Tetragonal Li2GaF5 from first principles

This crystal was derived from K2AlF5 (Cmmm) by replacing Al by Ga, then replacing K by Li.

Structure relaxed by r2SCAN in our DFT code. Relaxed separately: the hybrid HSE06 (our DFT code), PBEsol (our DFT code) and the machine-learned potential PET-MAD-S 1.6.

Computing times, on virtual CPUs of a shared AMD EPYC server
Method | k-points | One run
r2SCAN (our DFT code) | 5×5×7 | 18 s on 1 CPU
PBEsol (our DFT code) | 5×5×7 | 11 s on 1 CPU
r2SCAN+SOC (our DFT code) | 5×5×7 | 36 s on 1 CPU
HSE06 (our DFT code) | 3×3×4 | 23 s on 1 CPU
HISS (our DFT code) | 3×3×4 | 24 s on 1 CPU
PET-MAD-S 1.6 | n/a | under 1 s on 1 CPU
One run is the wall time to compute the 8-atom cell from scratch, at fixed geometry with those k-points, plus any analysis of its bands, orbitals and charges, which differs between methods. Semilocal runs correct the energies, forces and stresses of HSE06 (our DFT code) and HISS (our DFT code) for a coarse k-mesh, and a single run's time leaves them out.

A machine-learned potential finds that this structure, once disturbed, distorts and gains at least 303 meV per atom. The HSE06 k-mesh is coarse, which can put its gap about 0.05 eV off.

data_Li2GaF5
_symmetry_space_group_name_H-M 'P4/mmm'
_symmetry_Int_Tables_number 123
_cell_length_a 5.404
_cell_length_b 5.404
_cell_length_c 3.696
_cell_angle_alpha 90
_cell_angle_beta 90
_cell_angle_gamma 90
loop_
_atom_site_label
_atom_site_fract_x
_atom_site_fract_y
_atom_site_fract_z
F1 0.5 0.5 0
F2 0.2571 0.2571 0.5
Ga1 0.5 0.5 0.5
Li1 0 0.5 0

Ga has 6 F at 1.85 to 1.86 Å.

At 0 K, r2SCAN finds it unstable, with imaginary vibration at the zone centre (down to 279i cm⁻¹).

Property | r2SCAN | HSE06 | PBEsol | PET-MAD-S 1.6
Band gap (eV) | 6.04 | 7.31 | 5.10 | n/a
Formation energy (eV/atom) | −2.717 | −2.615 | −2.508 | −2.735
Volume per atom (Å³) | 13.49 | 13.77 | 13.59 | 13.34
Harmonic-mean electron mass (m_e) | 0.647 | 0.650 | 0.646 | n/a
Mean electronic permittivity | 1.86 | n/a | 1.96 | n/a
Highest TO phonon at Γ (cm⁻¹) | 702 | 685 | 674 | 711

In r2SCAN the gap is nearly direct; the valence edge is mainly F p; the conduction edge is mainly Li s and F s. AK13 in the program VASP has no result, as it failed a test of convergence.